Computed properties of Ti4Ru3 (R-3)

This crystal was derived from Ti4Co3 (R-3) by replacing Co by Ru.

The geometry is from PBEsol (420 eV cutoff) under symmetry constraints. Single-point runs followed with the hybrid HSE06. Values from the machine-learned potential PET-OMat-S and r2SCAN follow a separate relaxation.

Computing times, on virtual CPUs of a shared AMD EPYC server
Method | k-points | One run
PBEsol | 7×7×7 | 70 s on 1 CPU
r2SCAN | 7×7×7 | 62 s on 1 CPU
HSE06 | 7×7×7 | 76 s on 16 CPUs
PET-OMat-S | n/a | under 1 s on 1 CPU
One run is the wall time to compute the 14-atom cell from scratch, at fixed geometry with those k-points, plus any analysis of its bands, orbitals and charges, which differs between methods.

HSE06 tends to make a metal's bands too wide and its moments too large, so a GGA is often nearer to measurement. The density of states is a broadened average over interpolated bands, and can be 20% or more from the value at the Fermi level itself.

The crystal is trigonal (R-3). Its primitive cell in POSCAR format:
Ti4Ru3
1.0
5.7414 3.3148 1.7601
-5.7414 3.3148 1.7601
0 -6.6296 1.7601
Ti Ru
8 6
Direct
0 0 0
0.5 0.5 0.5
0.075 0.6395 0.7847
0.925 0.3605 0.2153
0.6395 0.7847 0.075
0.3605 0.2153 0.925
0.7847 0.075 0.6395
0.2153 0.925 0.3605
0.5685 0.1412 0.2844
0.4315 0.8588 0.7156
0.1412 0.2844 0.5685
0.8588 0.7156 0.4315
0.2844 0.5685 0.1412
0.7156 0.4315 0.8588

Formation energy (eV/atom): PBEsol gives −0.635, PET-OMat-S gives −0.630, r2SCAN gives −0.700
Volume per atom (Å³): PBEsol gives 14.36, PET-OMat-S gives 14.88, r2SCAN gives 14.68
Bulk modulus (GPa): PET-OMat-S gives 187
Density of states within 0.4 eV of E_F (states/eV per atom): PBEsol gives 0.68, HSE06 gives 0.54, r2SCAN gives 0.65
Highest phonon at Γ (cm⁻¹): PBEsol gives 320, PET-OMat-S gives 317

It has no band gap in PBEsol, and the states at the Fermi level are mainly Ti d. It has none in HSE06 either.

At 0 K, PBEsol finds no imaginary vibration at the zone centre.